Crystal record: Re5Ni10In4Sb (R-3m)

The starting structure is that of Mn5Pd10In4Sb (R-3m), with Pd replaced by Ni, and Mn replaced by Re.

Method
VASP relaxed the atoms and the lattice in PBE, with PBE PAW potentials (Ni_pv, In_d, Sb, Re), a 520 eV cutoff, Gaussian smearing of 0.1 eV and 7×7×7 k-points along the computed cell's own vectors. The spins are collinear and spin–orbit coupling is left out, so no moment has an orbital part. An atom's moment is the part within a sphere round it, so the atoms' moments needn't add up to the cell's. In a test, a search of spin orders like the one below ended with antiparallel spins for three in four known antiferromagnets, and with parallel ones for seven in eight ferromagnets.

Computing times, on virtual CPUs of a shared Intel Xeon server
Method | k-points | Work | Runs | Total CPU time
PBE (VASP) | 7×7×7 | 1 cell of 20 atoms, relaxed | 5 | 24 h
A total includes any relaxation, mostly from another method's geometry, and further runs for band edges, spin states, other properties or references, whose cells and meshes can differ.

A machine-learned potential finds that the relaxed structure, once disturbed, distorts and gains about 27 meV per atom or more. The PBE formation energy is against the pure elements, each relaxed by the same method, and has no fitted corrections. In a test on known compounds, such values lay typically 0.05 eV per atom from measured enthalpies, and over 0.18 in one case of ten.

Structure
The crystal is trigonal (R-3m). Its 20-atom cell in JSON:
{"lattice_angstrom": [[2.1501, 3.7242, 0.0], [-2.1501, 3.7242, 0.0], [0.0, -2.4828, 17.6351]], "species": ["Ni", "Ni", "Ni", "Ni", "Ni", "Ni", "Ni", "Ni", "Ni", "Ni", "In", "In", "In", "In", "Sb", "Re", "Re", "Re", "Re", "Re"], "fractional": [[0.0483, 0.0483, 0.1449], [0.8505, 0.8505, 0.5514], [0.4496, 0.4496, 0.3488], [0.6529, 0.6529, 0.9586], [0.2483, 0.2483, 0.7448], [0.3471, 0.3471, 0.0414], [0.1495, 0.1495, 0.4486], [0.7517, 0.7517, 0.2552], [0.9517, 0.9517, 0.8551], [0.5504, 0.5504, 0.6512], [0.6004, 0.6004, 0.8012], [0.1992, 0.1992, 0.5977], [0.8008, 0.8008, 0.4023], [0.3996, 0.3996, 0.1988], [0.0, 0.0, 0.0], [0.7023, 0.7023, 0.107], [0.5, 0.5, 0.5], [0.0997, 0.0997, 0.2991], [0.2977, 0.2977, 0.893], [0.9003, 0.9003, 0.7009]]}

Spin moments in μB, in the same order of atoms:
PBE: 0.27 0.26 0.23 0.12 0.22 0.12 0.26 0.22 0.27 0.23 −0.02 −0.02 −0.02 −0.02 0.01 1.07 1.07 1.08 1.07 1.08

Results
Net spin moment of the 20-atom cell: PBE gives 7.65 μB
Formation energy: PBE gives 0.327 eV/atom
Volume: PBE gives 14.12 Å³ per atom

In PBE the state given has parallel spins, and no gap or one of under 0.1 eV. Its spins started with sizes of 1.5 μB on Ni. The crystal was first relaxed from a start with parallel spins, and two other patterns of signs were then tried at that geometry. The first state is the one given. The nearest other had antiparallel spins that cancel, and lay 6 meV per atom of Ni above it. So small a difference leaves the true order open. The relaxation kept the symmetry of the atoms and their starting spins. Any distortions of under 0.02 Å were then averaged out.

As the formation energy is positive, the crystal is unstable against its elements in this method.